Relaxed structures: InGa6As5Sb2

Biaxial strain was applied to InGa6As5Sb2 in the (001) plane. Positive strain is tensile. Indices refer to the conventional cell of the ordered crystal (Imm2). On the tetragonal axes of the simpler crystal in which Ga and In aren't told apart, (001) is of the type {001}. The atoms and the rest of the lattice relaxed, so that the only stress is the imposed one.

InGa6As5Sb2 (Imm2), relaxed in HSEsol:
{"group": "Imm2", "cell": {"a": 4.106, "b": 4.115, "c": 40.766}, "sites": [["As", "2b", 0, 0.5, 0.1057], ["As", "2b", 0, 0.5, 0.2395], ["As", "2b", 0, 0.5, 0.5387], ["As", "2b", 0, 0.5, 0.6727], ["As", "2b", 0, 0.5, 0.9717], ["Ga", "2a", 0, 0, 0.0052], ["Ga", "2a", 0, 0, 0.1392], ["Ga", "2a", 0, 0, 0.438], ["Ga", "2a", 0, 0, 0.5722], ["Ga", "2a", 0, 0, 0.7062], ["Ga", "2a", 0, 0, 0.8607], ["In", "2a", 0, 0, 0.2783], ["Sb", "2b", 0, 0.5, 0.3994], ["Sb", "2b", 0, 0.5, 0.8225]]}

InGa6As5Sb2 (Imm2), -2% biaxial strain in the (001) plane, relaxed in r2SCAN:
{"group": "Imm2", "cell": {"a": 4.06, "b": 4.068, "c": 41.762}, "sites": [["As", "2b", 0, 0.5, 0.1056], ["As", "2b", 0, 0.5, 0.2394], ["As", "2b", 0, 0.5, 0.5387], ["As", "2b", 0, 0.5, 0.6726], ["As", "2b", 0, 0.5, 0.9717], ["Ga", "2a", 0, 0, 0.0052], ["Ga", "2a", 0, 0, 0.1391], ["Ga", "2a", 0, 0, 0.4381], ["Ga", "2a", 0, 0, 0.5721], ["Ga", "2a", 0, 0, 0.7061], ["Ga", "2a", 0, 0, 0.8609], ["In", "2a", 0, 0, 0.2783], ["Sb", "2b", 0, 0.5, 0.3995], ["Sb", "2b", 0, 0.5, 0.8228]]}

InGa6As5Sb2 (Imm2), -2% biaxial strain in the (001) plane, relaxed in PBEsol:
{"group": "Imm2", "cell": {"a": 4.053, "b": 4.063, "c": 41.683}, "sites": [["As", "2b", 0, 0.5, 0.1057], ["As", "2b", 0, 0.5, 0.2395], ["As", "2b", 0, 0.5, 0.5387], ["As", "2b", 0, 0.5, 0.6727], ["As", "2b", 0, 0.5, 0.9716], ["Ga", "2a", 0, 0, 0.0051], ["Ga", "2a", 0, 0, 0.1391], ["Ga", "2a", 0, 0, 0.4381], ["Ga", "2a", 0, 0, 0.5721], ["Ga", "2a", 0, 0, 0.7061], ["Ga", "2a", 0, 0, 0.8608], ["In", "2a", 0, 0, 0.2783], ["Sb", "2b", 0, 0.5, 0.3995], ["Sb", "2b", 0, 0.5, 0.8227]]}

InGa6As5Sb2 (Imm2), -2% biaxial strain in the (001) plane, relaxed in HSEsol:
{"group": "Imm2", "cell": {"a": 4.024, "b": 4.032, "c": 41.503}, "sites": [["As", "2a", 0, 0, 0.1057], ["As", "2a", 0, 0, 0.2397], ["As", "2a", 0, 0, 0.5386], ["As", "2a", 0, 0, 0.6728], ["As", "2a", 0, 0, 0.9715], ["Ga", "2b", 0, 0.5, 0.0051], ["Ga", "2b", 0, 0.5, 0.1392], ["Ga", "2b", 0, 0.5, 0.4379], ["Ga", "2b", 0, 0.5, 0.5721], ["Ga", "2b", 0, 0.5, 0.7063], ["Ga", "2b", 0, 0.5, 0.8607], ["In", "2b", 0, 0.5, 0.2784], ["Sb", "2a", 0, 0, 0.3993], ["Sb", "2a", 0, 0, 0.8226]]}

InGa6As5Sb2 (Imm2), -1% biaxial strain in the (001) plane, relaxed in r2SCAN:
{"group": "Imm2", "cell": {"a": 4.102, "b": 4.11, "c": 41.402}, "sites": [["As", "2a", 0, 0, 0.1056], ["As", "2a", 0, 0, 0.2393], ["As", "2a", 0, 0, 0.5387], ["As", "2a", 0, 0, 0.6726], ["As", "2a", 0, 0, 0.9718], ["Ga", "2b", 0, 0.5, 0.0052], ["Ga", "2b", 0, 0.5, 0.1391], ["Ga", "2b", 0, 0.5, 0.4382], ["Ga", "2b", 0, 0.5, 0.5721], ["Ga", "2b", 0, 0.5, 0.706], ["Ga", "2b", 0, 0.5, 0.8609], ["In", "2b", 0, 0.5, 0.2782], ["Sb", "2a", 0, 0, 0.3995], ["Sb", "2a", 0, 0, 0.8227]]}

InGa6As5Sb2 (Imm2), -1% biaxial strain in the (001) plane, relaxed in PBEsol:
{"group": "Imm2", "cell": {"a": 4.094, "b": 4.104, "c": 41.286}, "sites": [["As", "2b", 0, 0.5, 0.1057], ["As", "2b", 0, 0.5, 0.2394], ["As", "2b", 0, 0.5, 0.5387], ["As", "2b", 0, 0.5, 0.6726], ["As", "2b", 0, 0.5, 0.9717], ["Ga", "2a", 0, 0, 0.0052], ["Ga", "2a", 0, 0, 0.1391], ["Ga", "2a", 0, 0, 0.4381], ["Ga", "2a", 0, 0, 0.5721], ["Ga", "2a", 0, 0, 0.7061], ["Ga", "2a", 0, 0, 0.8608], ["In", "2a", 0, 0, 0.2782], ["Sb", "2b", 0, 0.5, 0.3995], ["Sb", "2b", 0, 0.5, 0.8227]]}

InGa6As5Sb2 (Imm2), -1% biaxial strain in the (001) plane, relaxed in HSEsol:
{"group": "Imm2", "cell": {"a": 4.065, "b": 4.074, "c": 41.136}, "sites": [["As", "2a", 0, 0, 0.1057], ["As", "2a", 0, 0, 0.2396], ["As", "2a", 0, 0, 0.5387], ["As", "2a", 0, 0, 0.6728], ["As", "2a", 0, 0, 0.9716], ["Ga", "2b", 0, 0.5, 0.0051], ["Ga", "2b", 0, 0.5, 0.1392], ["Ga", "2b", 0, 0.5, 0.438], ["Ga", "2b", 0, 0.5, 0.5722], ["Ga", "2b", 0, 0.5, 0.7063], ["Ga", "2b", 0, 0.5, 0.8607], ["In", "2b", 0, 0.5, 0.2783], ["Sb", "2a", 0, 0, 0.3993], ["Sb", "2a", 0, 0, 0.8225]]}

InGa6As5Sb2 (Imm2), +1% biaxial strain in the (001) plane, relaxed in r2SCAN:
{"group": "Imm2", "cell": {"a": 4.185, "b": 4.193, "c": 40.669}, "sites": [["As", "2a", 0, 0, 0.1056], ["As", "2a", 0, 0, 0.2392], ["As", "2a", 0, 0, 0.5388], ["As", "2a", 0, 0, 0.6725], ["As", "2a", 0, 0, 0.9719], ["Ga", "2b", 0, 0.5, 0.0054], ["Ga", "2b", 0, 0.5, 0.139], ["Ga", "2b", 0, 0.5, 0.4383], ["Ga", "2b", 0, 0.5, 0.5722], ["Ga", "2b", 0, 0.5, 0.7059], ["Ga", "2b", 0, 0.5, 0.8609], ["In", "2b", 0, 0.5, 0.2781], ["Sb", "2a", 0, 0, 0.3996], ["Sb", "2a", 0, 0, 0.8226]]}

InGa6As5Sb2 (Imm2), +1% biaxial strain in the (001) plane, relaxed in PBEsol:
{"group": "Imm2", "cell": {"a": 4.177, "b": 4.187, "c": 40.506}, "sites": [["As", "2a", 0, 0, 0.1057], ["As", "2a", 0, 0, 0.2393], ["As", "2a", 0, 0, 0.5388], ["As", "2a", 0, 0, 0.6726], ["As", "2a", 0, 0, 0.9719], ["Ga", "2b", 0, 0.5, 0.0053], ["Ga", "2b", 0, 0.5, 0.1391], ["Ga", "2b", 0, 0.5, 0.4383], ["Ga", "2b", 0, 0.5, 0.5722], ["Ga", "2b", 0, 0.5, 0.706], ["Ga", "2b", 0, 0.5, 0.8608], ["In", "2b", 0, 0.5, 0.278], ["Sb", "2a", 0, 0, 0.3996], ["Sb", "2a", 0, 0, 0.8225]]}

InGa6As5Sb2 (Imm2), +1% biaxial strain in the (001) plane, relaxed in HSEsol:
{"group": "Imm2", "cell": {"a": 4.147, "b": 4.156, "c": 40.386}, "sites": [["As", "2a", 0, 0, 0.1057], ["As", "2a", 0, 0, 0.2395], ["As", "2a", 0, 0, 0.5388], ["As", "2a", 0, 0, 0.6727], ["As", "2a", 0, 0, 0.9717], ["Ga", "2b", 0, 0.5, 0.0053], ["Ga", "2b", 0, 0.5, 0.1392], ["Ga", "2b", 0, 0.5, 0.4381], ["Ga", "2b", 0, 0.5, 0.5722], ["Ga", "2b", 0, 0.5, 0.7061], ["Ga", "2b", 0, 0.5, 0.8607], ["In", "2b", 0, 0.5, 0.2782], ["Sb", "2a", 0, 0, 0.3994], ["Sb", "2a", 0, 0, 0.8224]]}

InGa6As5Sb2 (Imm2), +2% biaxial strain in the (001) plane, relaxed in r2SCAN:
{"group": "Imm2", "cell": {"a": 4.226, "b": 4.234, "c": 40.294}, "sites": [["As", "2a", 0, 0, 0.1057], ["As", "2a", 0, 0, 0.2391], ["As", "2a", 0, 0, 0.5389], ["As", "2a", 0, 0, 0.6725], ["As", "2a", 0, 0, 0.972], ["Ga", "2b", 0, 0.5, 0.0055], ["Ga", "2b", 0, 0.5, 0.139], ["Ga", "2b", 0, 0.5, 0.4384], ["Ga", "2b", 0, 0.5, 0.5722], ["Ga", "2b", 0, 0.5, 0.7058], ["Ga", "2b", 0, 0.5, 0.8609], ["In", "2b", 0, 0.5, 0.278], ["Sb", "2a", 0, 0, 0.3997], ["Sb", "2a", 0, 0, 0.8225]]}

InGa6As5Sb2 (Imm2), +2% biaxial strain in the (001) plane, relaxed in PBEsol:
{"group": "Imm2", "cell": {"a": 4.218, "b": 4.228, "c": 40.108}, "sites": [["As", "2a", 0, 0, 0.1057], ["As", "2a", 0, 0, 0.2391], ["As", "2a", 0, 0, 0.5389], ["As", "2a", 0, 0, 0.6725], ["As", "2a", 0, 0, 0.972], ["Ga", "2b", 0, 0.5, 0.0054], ["Ga", "2b", 0, 0.5, 0.139], ["Ga", "2b", 0, 0.5, 0.4384], ["Ga", "2b", 0, 0.5, 0.5722], ["Ga", "2b", 0, 0.5, 0.7059], ["Ga", "2b", 0, 0.5, 0.8608], ["In", "2b", 0, 0.5, 0.2779], ["Sb", "2a", 0, 0, 0.3997], ["Sb", "2a", 0, 0, 0.8225]]}

InGa6As5Sb2 (Imm2), +2% biaxial strain in the (001) plane, relaxed in HSEsol:
{"group": "Imm2", "cell": {"a": 4.188, "b": 4.197, "c": 40.004}, "sites": [["As", "2a", 0, 0, 0.1057], ["As", "2a", 0, 0, 0.2394], ["As", "2a", 0, 0, 0.5388], ["As", "2a", 0, 0, 0.6726], ["As", "2a", 0, 0, 0.9719], ["Ga", "2b", 0, 0.5, 0.0053], ["Ga", "2b", 0, 0.5, 0.1391], ["Ga", "2b", 0, 0.5, 0.4382], ["Ga", "2b", 0, 0.5, 0.5722], ["Ga", "2b", 0, 0.5, 0.7061], ["Ga", "2b", 0, 0.5, 0.8607], ["In", "2b", 0, 0.5, 0.2781], ["Sb", "2a", 0, 0, 0.3995], ["Sb", "2a", 0, 0, 0.8224]]}

InGa6As5Sb2 (Imm2), +2% biaxial strain in the (001) plane, other dimensions held, relaxed in r2SCAN:
{"group": "Imm2", "cell": {"a": 4.226, "b": 4.234, "c": 41.037}, "sites": [["As", "2a", 0, 0, 0.1057], ["As", "2a", 0, 0, 0.2393], ["As", "2a", 0, 0, 0.5388], ["As", "2a", 0, 0, 0.6726], ["As", "2a", 0, 0, 0.9718], ["Ga", "2b", 0, 0.5, 0.0053], ["Ga", "2b", 0, 0.5, 0.1391], ["Ga", "2b", 0, 0.5, 0.4382], ["Ga", "2b", 0, 0.5, 0.5722], ["Ga", "2b", 0, 0.5, 0.706], ["Ga", "2b", 0, 0.5, 0.8609], ["In", "2b", 0, 0.5, 0.2781], ["Sb", "2a", 0, 0, 0.3996], ["Sb", "2a", 0, 0, 0.8226]]}

InGa6As5Sb2 (Imm2), +2% biaxial strain in the (001) plane, other dimensions held, relaxed in PBEsol:
{"group": "Imm2", "cell": {"a": 4.218, "b": 4.228, "c": 40.896}, "sites": [["As", "2a", 0, 0, 0.1057], ["As", "2a", 0, 0, 0.2394], ["As", "2a", 0, 0, 0.5388], ["As", "2a", 0, 0, 0.6726], ["As", "2a", 0, 0, 0.9718], ["Ga", "2b", 0, 0.5, 0.0053], ["Ga", "2b", 0, 0.5, 0.1391], ["Ga", "2b", 0, 0.5, 0.4381], ["Ga", "2b", 0, 0.5, 0.5722], ["Ga", "2b", 0, 0.5, 0.7061], ["Ga", "2b", 0, 0.5, 0.8608], ["In", "2b", 0, 0.5, 0.2781], ["Sb", "2a", 0, 0, 0.3995], ["Sb", "2a", 0, 0, 0.8225]]}

InGa6As5Sb2 (Imm2), +2% biaxial strain in the (001) plane, other dimensions held, relaxed in HSEsol:
{"group": "Imm2", "cell": {"a": 4.188, "b": 4.197, "c": 40.764}, "sites": [["As", "2a", 0, 0, 0.1057], ["As", "2a", 0, 0, 0.2396], ["As", "2a", 0, 0, 0.5387], ["As", "2a", 0, 0, 0.6728], ["As", "2a", 0, 0, 0.9717], ["Ga", "2b", 0, 0.5, 0.0052], ["Ga", "2b", 0, 0.5, 0.1392], ["Ga", "2b", 0, 0.5, 0.438], ["Ga", "2b", 0, 0.5, 0.5722], ["Ga", "2b", 0, 0.5, 0.7062], ["Ga", "2b", 0, 0.5, 0.8607], ["In", "2b", 0, 0.5, 0.2783], ["Sb", "2a", 0, 0, 0.3993], ["Sb", "2a", 0, 0, 0.8224]]}
